Relaxed structures: Re2RuPtSi2

One point defect at a time was put into Re2RuPtSi2: Si vacancy (next to 3 Pt, 5 Re and 1 Ru); Pt vacancy; H interstitial. The perfect cell has 24 atoms. Its lattice was held, and the atoms relaxed.

A neutral Si vacancy (next to 3 Pt, 5 Re and 1 Ru) in Re2RuPtSi2 (Pmn21), 24-atom cell, relaxed in PBEsol (VASP):
23
Lattice="-3.9414 5.8524 0 -3.9414 -5.8524 0 3.9414 0 7.0904" pbc="T T T"
Pt -5.866 0.566 0.422
Pt -2.016 0.566 0.422
Re -3.941 -1.186 0.763
Si -1.972 -2.957 0.895
Si -1.97 2.895 0.895
Re -3.941 4.476 1.287
Re -3.941 1.616 2.215
Re 0 1.587 2.244
Si -5.937 0.065 2.764
Si -1.946 0.065 2.764
Ru -1.967 -2.271 3.08
Ru -1.975 3.582 3.08
Pt -3.941 -0.582 4.046
Pt 0 -0.542 4.195
Si 0 -2.938 4.318
Si 0 2.881 4.335
Re -1.974 -4.455 4.83
Re -1.967 1.398 4.83
Re -1.855 -1.646 5.959
Re 1.855 -1.646 5.959
Si -3.941 -0.095 6.295
Ru 0 -3.581 6.59
Ru 0 2.257 6.615

A neutral Pt vacancy in Re2RuPtSi2 (Pmn21), 24-atom cell, relaxed in PBEsol (VASP):
23
Lattice="-3.9414 5.8524 0 -3.9414 -5.8524 0 3.9414 0 7.0904" pbc="T T T"
Pt -1.971 0.594 0.421
Si -1.971 3.017 0.82
Si -1.971 -3.227 0.859
Re -3.872 -1.337 1.288
Re -4.011 4.515 1.288
Re -3.968 1.615 2.187
Re 0.027 1.615 2.187
Si -5.912 0.071 2.446
Si -1.971 0.049 2.75
Ru -1.971 -2.307 3.064
Ru -1.971 3.598 3.055
Pt -3.983 -0.587 4.08
Pt 0.041 -0.587 4.08
Si 0.033 -2.988 4.32
Si -0.033 2.864 4.32
Re -1.971 -4.454 4.753
Re -1.971 1.309 4.893
Re -1.971 -1.574 5.807
Re 1.971 -1.73 5.979
Si -3.747 0.048 6.391
Si -0.195 0.048 6.391
Ru -0.031 -3.5 6.615
Ru 0.031 2.353 6.615

A neutral H interstitial in Re2RuPtSi2 (Pmn21), 24-atom cell, relaxed in PBEsol (VASP):
25
Lattice="-3.9414 5.8524 0 -3.9414 -5.8524 0 3.9414 0 7.0904" pbc="T T T"
Pt -5.925 0.599 0.448
Pt -1.986 0.587 0.443
Si -1.979 -2.866 0.759
Si -1.986 2.967 0.776
Re -3.957 -1.359 1.218
Re -3.95 4.49 1.212
Re -3.943 1.674 2.239
Re -0.04 1.689 2.231
Si -5.913 -0.041 2.673
Si -1.986 0.079 2.702
H -2.269 -4.037 2.931
Ru -1.979 -2.267 3.024
Ru -1.986 3.534 3.032
Pt -3.953 -0.585 3.983
Pt -0.009 -0.585 3.972
Si -0.007 -2.961 4.344
Si -0.036 2.905 4.36
Re -1.975 -4.503 4.768
Re -1.985 1.348 4.777
Re -1.984 -1.673 5.784
Re 1.959 -1.665 5.769
Si -3.952 -0.054 6.244
Si -0.018 -0.064 6.24
Ru -0.013 -3.566 6.578
Ru -0.013 2.279 6.581
